Relaxed structures: ZrTiSi2

In ZrTiSi2, every Ti atom was replaced by Nb or Ta. Each began in the structure of ZrTiSi2, and the atoms and the lattice relaxed within its symmetry.

ZrTiSi2 (Pmc21), relaxed in PBE (CP2K):
{"group": "Pmc2_1", "cell": {"a": 3.723, "b": 10.334, "c": 6.827}, "sites": [["Si", "2a", 0, 0.0456, 0.0406], ["Si", "2a", 0, 0.4386, 0.5461], ["Si", "2b", 0.5, 0.1859, 0.9481], ["Si", "2b", 0.5, 0.2932, 0.4647], ["Ti", "2a", 0, 0.1847, 0.6785], ["Ti", "2b", 0.5, 0.0602, 0.3172], ["Zr", "2a", 0, 0.3069, 0.1753], ["Zr", "2b", 0.5, 0.4367, 0.8295]]}

ZrNbSi2 (Pmc21), relaxed in r2SCAN (VASP):
{"group": "Pmc2_1", "cell": {"a": 3.766, "b": 10.327, "c": 6.768}, "sites": [["Nb", "2a", 0, 0.1828, 0.6793], ["Nb", "2b", 0.5, 0.0616, 0.3152], ["Si", "2a", 0, 0.0501, 0.0381], ["Si", "2a", 0, 0.437, 0.5477], ["Si", "2b", 0.5, 0.1858, 0.9513], ["Si", "2b", 0.5, 0.2972, 0.4627], ["Zr", "2a", 0, 0.3071, 0.1747], ["Zr", "2b", 0.5, 0.4375, 0.831]]}

ZrNbSi2 (Pmc21), relaxed in PBEsol (VASP):
{"group": "Pmc2_1", "cell": {"a": 3.749, "b": 10.284, "c": 6.715}, "sites": [["Nb", "2a", 0, 0.1834, 0.6786], ["Nb", "2b", 0.5, 0.0614, 0.316], ["Si", "2a", 0, 0.0498, 0.0386], ["Si", "2a", 0, 0.4383, 0.5479], ["Si", "2b", 0.5, 0.187, 0.9511], ["Si", "2b", 0.5, 0.2971, 0.4621], ["Zr", "2a", 0, 0.3072, 0.1747], ["Zr", "2b", 0.5, 0.4378, 0.8309]]}

ZrNbSi2 (Pmc21), relaxed in PBE (CP2K):
{"group": "Pmc2_1", "cell": {"a": 3.773, "b": 10.357, "c": 6.801}, "sites": [["Nb", "2a", 0, 0.1833, 0.6791], ["Nb", "2b", 0.5, 0.0616, 0.3159], ["Si", "2a", 0, 0.0496, 0.0396], ["Si", "2a", 0, 0.4386, 0.548], ["Si", "2b", 0.5, 0.1871, 0.9508], ["Si", "2b", 0.5, 0.2967, 0.4613], ["Zr", "2a", 0, 0.3074, 0.1747], ["Zr", "2b", 0.5, 0.4376, 0.8305]]}

ZrTaSi2 (Pmc21), relaxed in r2SCAN (VASP):
{"group": "Pmc2_1", "cell": {"a": 3.785, "b": 10.278, "c": 6.714}, "sites": [["Si", "2a", 0, 0.0509, 0.0378], ["Si", "2a", 0, 0.4366, 0.5484], ["Si", "2b", 0.5, 0.1855, 0.9511], ["Si", "2b", 0.5, 0.2974, 0.4627], ["Ta", "2a", 0, 0.1812, 0.6777], ["Ta", "2b", 0.5, 0.0614, 0.316], ["Zr", "2a", 0, 0.3058, 0.1748], ["Zr", "2b", 0.5, 0.4374, 0.8315]]}

ZrTaSi2 (Pmc21), relaxed in PBEsol (VASP):
{"group": "Pmc2_1", "cell": {"a": 3.769, "b": 10.241, "c": 6.669}, "sites": [["Si", "2a", 0, 0.0507, 0.0383], ["Si", "2a", 0, 0.4381, 0.5485], ["Si", "2b", 0.5, 0.1869, 0.9511], ["Si", "2b", 0.5, 0.2977, 0.462], ["Ta", "2a", 0, 0.1819, 0.677], ["Ta", "2b", 0.5, 0.0614, 0.317], ["Zr", "2a", 0, 0.306, 0.1749], ["Zr", "2b", 0.5, 0.4376, 0.8312]]}

ZrTaSi2 (Pmc21), relaxed in PBE (CP2K):
{"group": "Pmc2_1", "cell": {"a": 3.794, "b": 10.307, "c": 6.748}, "sites": [["Si", "2a", 0, 0.0505, 0.0393], ["Si", "2a", 0, 0.4382, 0.5486], ["Si", "2b", 0.5, 0.1869, 0.9507], ["Si", "2b", 0.5, 0.297, 0.4613], ["Ta", "2a", 0, 0.1817, 0.6777], ["Ta", "2b", 0.5, 0.0611, 0.317], ["Zr", "2a", 0, 0.3061, 0.1747], ["Zr", "2b", 0.5, 0.4374, 0.8308]]}
